Relaxed structures: SrAl2Si2

In SrAl2Si2, every Si atom was replaced by Ga or Ge. Each began in the structure of SrAl2Si2, and the atoms and the lattice relaxed within its symmetry.

SrAl2Si2 (P-3m1), relaxed in PBE (GPAW):
{"group": "P-3m1", "cell": {"a": 4.209, "c": 7.445}, "sites": [["Al", "2d", "1/3", "2/3", 0.6253], ["Si", "2d", "1/3", "2/3", 0.2764], ["Sr", "1a", 0, 0, 0]]}

SrAl2Si2 (P-3m1), relaxed in PW91 (Quantum ESPRESSO):
{"group": "P-3m1", "cell": {"a": 4.206, "c": 7.429}, "sites": [["Al", "2d", "1/3", "2/3", 0.6263], ["Si", "2d", "1/3", "2/3", 0.2763], ["Sr", "1a", 0, 0, 0]]}

SrAl2Si2 (P-3m1), relaxed in RPBE (SIESTA):
{"group": "P-3m1", "cell": {"a": 4.235, "c": 7.463}, "sites": [["Al", "2d", "1/3", "2/3", 0.6254], ["Si", "2d", "1/3", "2/3", 0.2766], ["Sr", "1a", 0, 0, 0]]}

SrAl2Ga2 (P-3m1), relaxed in PBE (GPAW) (doubtful):
{"group": "P-3m1", "cell": {"a": 4.215, "c": 8.065}, "sites": [["Al", "2d", "1/3", "2/3", 0.594], ["Ga", "2d", "1/3", "2/3", 0.266], ["Sr", "1a", 0, 0, 0]]}

SrAl2Ga2 (P-3m1), relaxed in PW91 (Quantum ESPRESSO) (doubtful: the k-mesh, or the interpolation on it, may be too coarse):
{"group": "P-3m1", "cell": {"a": 4.205, "c": 7.952}, "sites": [["Al", "2d", "1/3", "2/3", 0.5972], ["Ga", "2d", "1/3", "2/3", 0.2675], ["Sr", "1a", 0, 0, 0]]}

SrAl2Ga2 (P-3m1), relaxed in r2SCAN (VASP):
{"group": "P-3m1", "cell": {"a": 4.244, "c": 7.686}, "sites": [["Al", "2d", "1/3", "2/3", 0.6088], ["Ga", "2d", "1/3", "2/3", 0.2732], ["Sr", "1a", 0, 0, 0]]}

SrAl2Ga2 (P-3m1), relaxed in RPBE (SIESTA) (doubtful: the k-mesh, or the interpolation on it, may be too coarse):
{"group": "P-3m1", "cell": {"a": 4.246, "c": 8.156}, "sites": [["Al", "2d", "1/3", "2/3", 0.5925], ["Ga", "2d", "1/3", "2/3", 0.2672], ["Sr", "1a", 0, 0, 0]]}

SrAl2Ge2 (P-3m1), relaxed in PBE (GPAW):
{"group": "P-3m1", "cell": {"a": 4.268, "c": 7.506}, "sites": [["Al", "2d", "1/3", "2/3", 0.6239], ["Ge", "2d", "1/3", "2/3", 0.2714], ["Sr", "1a", 0, 0, 0]]}

SrAl2Ge2 (P-3m1), relaxed in PW91 (Quantum ESPRESSO):
{"group": "P-3m1", "cell": {"a": 4.258, "c": 7.483}, "sites": [["Al", "2d", "1/3", "2/3", 0.6249], ["Ge", "2d", "1/3", "2/3", 0.2717], ["Sr", "1a", 0, 0, 0]]}

SrAl2Ge2 (P-3m1), relaxed in r2SCAN (VASP):
{"group": "P-3m1", "cell": {"a": 4.225, "c": 7.473}, "sites": [["Al", "2d", "1/3", "2/3", 0.6235], ["Ge", "2d", "1/3", "2/3", 0.2738], ["Sr", "1a", 0, 0, 0]]}

SrAl2Ge2 (P-3m1), relaxed in RPBE (SIESTA):
{"group": "P-3m1", "cell": {"a": 4.315, "c": 7.562}, "sites": [["Al", "2d", "1/3", "2/3", 0.624], ["Ge", "2d", "1/3", "2/3", 0.2717], ["Sr", "1a", 0, 0, 0]]}

SrAl2Ge2 (P-3m1), held on the lattice of SrAl2Si2, relaxed in PBE (GPAW):
{"group": "P-3m1", "cell": {"a": 4.209, "c": 7.445}, "sites": [["Al", "2d", "1/3", "2/3", 0.6233], ["Ge", "2d", "1/3", "2/3", 0.2699], ["Sr", "1a", 0, 0, 0]]}

SrAl2Ge2 (P-3m1), held on the lattice of SrAl2Si2, relaxed in PW91 (Quantum ESPRESSO):
{"group": "P-3m1", "cell": {"a": 4.206, "c": 7.428}, "sites": [["Al", "2d", "1/3", "2/3", 0.6244], ["Ge", "2d", "1/3", "2/3", 0.2704], ["Sr", "1a", 0, 0, 0]]}

SrAl2Ge2 (P-3m1), held on the lattice of SrAl2Si2, relaxed in r2SCAN (VASP):
{"group": "P-3m1", "cell": {"a": 4.188, "c": 7.442}, "sites": [["Al", "2d", "1/3", "2/3", 0.6231], ["Ge", "2d", "1/3", "2/3", 0.273], ["Sr", "1a", 0, 0, 0]]}

SrAl2Ge2 (P-3m1), held on the lattice of SrAl2Si2, relaxed in RPBE (SIESTA):
{"group": "P-3m1", "cell": {"a": 4.235, "c": 7.465}, "sites": [["Al", "2d", "1/3", "2/3", 0.6234], ["Ge", "2d", "1/3", "2/3", 0.2699], ["Sr", "1a", 0, 0, 0]]}
